Relaxed structures: CuPdAu7

The Cu and Pd atoms of CuPdAu7 were arranged in different patterns on the sites that they share. All patterns used one cell of 18 atoms with 4 of these sites, and the atoms and the lattice relaxed.

CuPdAu7 (P-31c), relaxed in PBEsol (GPAW):
{"group": "P-31c", "cell": {"a": 4.968, "c": 13.844}, "sites": [["Au", "2a", 0, 0, 0.25], ["Au", "12i", 0.0028, 0.3384, 0.9132], ["Cu", "2d", "1/3", "2/3", 0.75], ["Pd", "2c", "1/3", "2/3", 0.25]]}

CuPdAu7 (P-31m), relaxed in PBEsol (GPAW):
{"group": "P-31m", "cell": {"a": 4.967, "c": 13.842}, "sites": [["Au", "1a", 0, 0, 0], ["Au", "1b", 0, 0, 0.5], ["Au", "6k", 0, 0.3353, 0.6666], ["Au", "6k", 0, 0.3403, 0.1592], ["Cu", "2c", "1/3", "2/3", 0], ["Pd", "2d", "1/3", "2/3", 0.5]]}
